Relaxed structures: Mg5ZnO6

In Mg5ZnO6, one O atom in 12 (next to 5 Mg and 1 Zn) was replaced by N, F or Cl. All runs used one cell of 24 atoms, in which the atoms and the lattice relaxed.

N substituting for O (next to 5 Mg and 1 Zn) in Mg5ZnO6 (C2/m), 1 in 12, spin-polarized, relaxed in PBE (VASP):
24
Lattice="-1.7098 -3.0237 4.9208 1.7126 -3.0259 -4.9212 7.8536 -1.516 0.0541" pbc="T T T"
Mg 1.731 -3.025 -4.91
O 7.807 -4.535 -3.699
O 5.211 -3.03 -3.66
Zn 0.857 -1.513 -2.457
Zn 8.688 -6.054 -2.378
Mg 6.082 -4.54 -2.438
Mg 3.463 -3.023 -2.434
N 7.009 -6.053 -1.209
O 4.341 -4.534 -1.211
O 1.778 -3.013 -1.176
O 6.96 -3.028 -1.18
O 4.351 -1.518 -1.206
Mg 5.205 -6.05 0.013
Mg 2.629 -4.535 0.026
Mg 0.016 -3.026 0.013
Mg 5.224 -3.026 0.019
Mg 2.635 -1.517 0.03
O 6.093 -4.544 1.221
O 3.485 -3.023 1.238
O 0.917 -4.539 1.255
O 0.87 -1.513 1.254
Mg 4.373 -4.539 2.481
Mg 1.757 -3.03 2.485
O 0.076 -3.041 3.752

F substituting for O (next to 5 Mg and 1 Zn) in Mg5ZnO6 (C2/m), 1 in 12, relaxed in PBE (VASP):
24
Lattice="-1.7566 -3.0505 4.9808 1.7571 -3.0523 -4.9818 7.9316 -1.5262 0.0088" pbc="T T T"
O 7.88 -4.545 -3.817
O 5.268 -3.049 -3.72
Mg 6.149 -4.528 -2.533
Mg 3.514 -3.042 -2.471
O 4.405 -4.578 -1.256
O 7.025 -3.053 -1.218
O 1.817 -3.03 -1.172
F 6.846 -6.099 -1.146
Mg 5.179 -6.099 0.034
Mg 2.641 -4.57 -0.009
Mg 5.288 -3.053 0.008
Mg 0.049 -3 0.043
Mg 2.676 -1.535 0.003
Mg 0.051 -0.053 0.043
O 0.902 -4.576 1.199
O 6.125 -4.609 1.165
O 0.956 -1.528 1.228
O 3.558 -3.053 1.284
Mg 4.396 -4.625 2.445
Zn -0.775 -1.532 2.442
Zn 7.051 -6.103 2.487
Mg 1.775 -3.061 2.504
O 2.66 -4.575 3.721
O 0.06 -3.074 3.805

Cl substituting for O (next to 5 Mg and 1 Zn) in Mg5ZnO6 (C2/m), 1 in 12, relaxed in PBE (VASP):
24
Lattice="-1.7465 -3.1016 5.0506 1.7534 -3.1179 -5.0582 8.0651 -1.5639 0.0648" pbc="T T T"
O 7.898 -4.596 -3.856
Mg 6.144 -4.553 -2.624
Zn 8.863 -3.172 -2.509
Mg 3.536 -3.087 -2.463
O 4.461 -4.666 -1.264
Cl 7.174 -6.214 -1.233
O 1.838 -3.101 -1.158
O 7.13 -3.106 -1.182
Mg 2.666 -4.641 0.01
Mg 2.719 -1.58 -0.029
Mg 5.184 -6.199 0.089
Mg 5.4 -3.107 0.067
Mg 0.092 -2.992 0.145
Mg 0.086 -0.124 0.15
O 6.185 -4.709 1.217
O 1.068 -1.561 1.247
O 3.536 -6.202 1.289
O 0.932 -4.664 1.264
O 3.609 -3.119 1.305
Mg 4.426 -4.78 2.44
Zn -0.583 -1.639 2.513
Mg 1.856 -3.138 2.572
O 2.716 -4.659 3.785
O 0.11 -3.109 3.906
